Relaxed structures: FePd3

One point defect at a time was put into FePd3: Pd vacancy (site 1 of 3); Pd vacancy (site 3 of 3); Fe-on-Pd antisite (site 3 of 3). The perfect cell has 32 atoms. Its lattice was held, and the atoms relaxed.

FePd3 (I4/mmm), spin-polarized, relaxed in r2SCAN:
{"group": "I4/mmm", "cell": {"a": 3.872, "c": 15.351}, "sites": [["Fe", "4e", 0, 0, 0.1267], ["Pd", "4c", 0, 0.5, 0], ["Pd", "4d", 0, 0.5, 0.25], ["Pd", "4e", 0, 0, 0.3756]]}

FePd3 (I4/mmm), spin-polarized, relaxed in PBEsol:
{"group": "I4/mmm", "cell": {"a": 3.834, "c": 15.241}, "sites": [["Fe", "4e", 0, 0, 0.1268], ["Pd", "4c", 0, 0.5, 0], ["Pd", "4d", 0, 0.5, 0.25], ["Pd", "4e", 0, 0, 0.3757]]}

A neutral Pd vacancy (site 1 of 3) in FePd3 (I4/mmm), 32-atom cell, spin-polarized, relaxed in r2SCAN:
{"group": "P-1", "cell": {"a": 7.744, "b": 7.744, "c": 8.149, "alpha": 103.74, "beta": 103.74, "gamma": 90.0}, "sites": [["Fe", "2i", 0.1865, 0.4385, 0.7473], ["Fe", "2i", 0.1871, 0.9352, 0.7465], ["Fe", "2i", 0.3127, 0.5632, 0.2522], ["Fe", "2i", 0.3137, 0.0633, 0.253], ["Pd", "1c", 0, 0.5, 0], ["Pd", "1d", 0.5, 0, 0], ["Pd", "1e", 0.5, 0.5, 0], ["Pd", "2i", 0.0598, 0.2985, 0.2433], ["Pd", "2i", 0.0601, 0.824, 0.242], ["Pd", "2i", 0.1225, 0.6235, 0.4945], ["Pd", "2i", 0.1244, 0.1261, 0.5032], ["Pd", "2i", 0.2474, 0.7574, 0.0005], ["Pd", "2i", 0.2475, 0.2429, 0.001], ["Pd", "2i", 0.3731, 0.8744, 0.4979], ["Pd", "2i", 0.3734, 0.3746, 0.4982], ["Pd", "2i", 0.4365, 0.6874, 0.751], ["Pd", "2i", 0.4377, 0.1884, 0.7519]]}

A neutral Pd vacancy (site 1 of 3) in FePd3 (I4/mmm), 32-atom cell, spin-polarized, relaxed in PBEsol:
{"group": "P-1", "cell": {"a": 7.668, "b": 7.668, "c": 8.088, "alpha": 103.71, "beta": 103.71, "gamma": 90.0}, "sites": [["Fe", "2i", 0.1862, 0.4384, 0.7474], ["Fe", "2i", 0.187, 0.9353, 0.7467], ["Fe", "2i", 0.3124, 0.5632, 0.2523], ["Fe", "2i", 0.3136, 0.0632, 0.2529], ["Pd", "1c", 0, 0.5, 0], ["Pd", "1d", 0.5, 0, 0], ["Pd", "1e", 0.5, 0.5, 0], ["Pd", "2i", 0.0602, 0.3001, 0.2432], ["Pd", "2i", 0.0605, 0.8219, 0.2428], ["Pd", "2i", 0.123, 0.6237, 0.4957], ["Pd", "2i", 0.1244, 0.1258, 0.502], ["Pd", "2i", 0.2472, 0.2427, 0.0005], ["Pd", "2i", 0.2472, 0.7575, 0.0004], ["Pd", "2i", 0.3737, 0.3749, 0.4987], ["Pd", "2i", 0.3737, 0.8745, 0.499], ["Pd", "2i", 0.4371, 0.6872, 0.7518], ["Pd", "2i", 0.4378, 0.1888, 0.752]]}

A neutral Pd vacancy (site 3 of 3) in FePd3 (I4/mmm), 32-atom cell, spin-polarized, relaxed in r2SCAN:
31
Lattice="0 -7.7441 0 7.7441 0 0 -1.936 -1.936 7.6754" pbc="T T T"
Pd 1.938 -7.747 0.022
Pd -0.003 -5.806 0.022
Fe 0 -7.744 1.942
Pd 1.963 -5.781 1.928
Pd 5.781 -5.777 1.908
Pd 1.967 -1.963 1.908
Pd 5.781 -1.963 1.889
Fe 3.873 -7.744 1.958
Fe 0.001 -3.872 1.958
Fe 3.872 -3.873 1.963
Pd 1.946 -7.749 3.827
Pd 5.798 -7.747 3.812
Pd -0.005 -5.798 3.827
Pd -0.003 -1.946 3.812
Pd 3.876 -5.77 3.919
Pd 1.975 -3.868 3.919
Pd 5.77 -3.869 3.905
Pd 3.875 -1.974 3.905
Fe 1.937 -5.807 5.727
Fe 5.805 -5.803 5.735
Fe 1.941 -1.939 5.735
Fe 5.803 -1.941 5.737
Pd -0.011 -7.755 5.754
Pd 3.882 -7.755 5.761
Pd -0.01 -3.862 5.761
Pd 3.873 -5.774 7.587
Pd 1.97 -3.871 7.587
Pd 5.779 -3.871 7.626
Pd 3.873 -1.965 7.626
Pd 1.94 -7.745 7.665
Pd -0.001 -5.805 7.665

A neutral Pd vacancy (site 3 of 3) in FePd3 (I4/mmm), 32-atom cell, spin-polarized, relaxed in PBEsol:
31
Lattice="0 -7.6677 0 7.6677 0 0 -1.9169 -1.9169 7.6206" pbc="T T T"
Pd -0.004 -5.75 0.015
Pd 1.918 -0.004 0.015
Fe -0.001 -7.669 1.927
Fe 3.836 -7.669 1.941
Pd 1.935 -5.733 1.911
Pd 5.733 -5.732 1.892
Fe -0.001 -3.832 1.941
Pd 1.936 -1.935 1.892
Pd 5.734 -1.934 1.875
Fe 3.835 -3.833 1.951
Pd 1.924 -7.672 3.804
Pd 5.743 -7.67 3.796
Pd -0.004 -5.743 3.804
Pd -0.002 -1.925 3.796
Pd 3.837 -5.714 3.879
Pd 1.953 -3.831 3.879
Pd 5.716 -3.832 3.87
Pd 3.836 -1.952 3.87
Pd -0.006 -7.673 5.72
Pd 3.838 -7.672 5.722
Fe 1.918 -5.75 5.687
Fe 5.748 -5.747 5.694
Pd -0.005 -3.829 5.722
Fe 1.92 -1.919 5.694
Fe 5.747 -1.921 5.693
Pd 3.834 -5.718 7.546
Pd 1.95 -3.833 7.546
Pd 1.921 -7.668 7.617
Pd -0.001 -5.747 7.617
Pd 5.72 -3.833 7.565
Pd 3.834 -1.948 7.565

A neutral Fe-on-Pd antisite (site 3 of 3) in FePd3 (I4/mmm), 32-atom cell, spin-polarized, relaxed in r2SCAN:
32
Lattice="0 -7.7441 0 7.7441 0 0 -1.936 -1.936 7.6754" pbc="T T T"
Pd 1.936 -7.744 0.024
Pd 0 -5.808 0.024
Fe 3.872 -7.744 1.924
Pd 1.963 -5.781 1.928
Pd 5.781 -5.78 1.913
Fe 0 -3.872 1.924
Pd 1.964 -1.963 1.913
Pd 5.782 -1.962 1.894
Fe 0.001 -7.743 1.957
Fe 3.872 -3.872 1.959
Pd 1.948 -7.749 3.823
Pd 5.795 -7.748 3.81
Pd -0.004 -5.796 3.823
Pd -0.004 -1.949 3.81
Pd 3.875 -5.778 3.908
Pd 1.967 -3.869 3.908
Pd 5.777 -3.869 3.897
Pd 3.875 -1.967 3.897
Fe 1.918 -5.826 5.73
Fe 5.824 -5.824 5.741
Fe 1.92 -1.92 5.741
Fe 5.824 -1.921 5.744
Pd -0.01 -7.754 5.751
Pd 3.882 -7.753 5.762
Pd -0.009 -3.862 5.762
Fe 3.881 -3.863 5.772
Pd 3.873 -5.793 7.607
Pd 1.951 -3.871 7.607
Pd 5.795 -3.871 7.639
Pd 3.873 -1.949 7.639
Pd 1.936 -7.744 7.665
Pd 0 -5.808 7.665

A neutral Fe-on-Pd antisite (site 3 of 3) in FePd3 (I4/mmm), 32-atom cell, spin-polarized, relaxed in PBEsol:
32
Lattice="0 -7.6677 0 7.6677 0 0 -1.9169 -1.9169 7.6206" pbc="T T T"
Pd 1.916 -7.668 0.014
Pd -0.001 -5.751 0.014
Fe -0.001 -7.669 1.939
Fe 3.835 -7.669 1.914
Pd 1.934 -5.733 1.907
Pd 5.733 -5.733 1.896
Fe -0.002 -3.832 1.914
Fe 3.835 -3.832 1.942
Pd 1.935 -1.934 1.896
Pd 5.734 -1.934 1.886
Pd 1.928 -7.671 3.8
Pd 5.739 -7.669 3.793
Pd -0.003 -5.74 3.8
Pd -0.001 -1.928 3.793
Pd 3.836 -5.72 3.868
Pd 1.948 -3.832 3.868
Pd 5.72 -3.832 3.861
Pd 3.835 -1.948 3.861
Pd -0.005 -7.673 5.718
Pd 3.839 -7.672 5.724
Fe 1.911 -5.756 5.691
Fe 5.756 -5.755 5.699
Pd -0.004 -3.829 5.724
Fe 3.837 -3.831 5.727
Fe 1.912 -1.912 5.699
Fe 5.756 -1.912 5.699
Pd 1.918 -7.668 7.617
Pd 0 -5.75 7.617
Pd 3.835 -5.734 7.564
Pd 1.933 -3.833 7.564
Pd 5.736 -3.833 7.58
Pd 3.835 -1.932 7.58
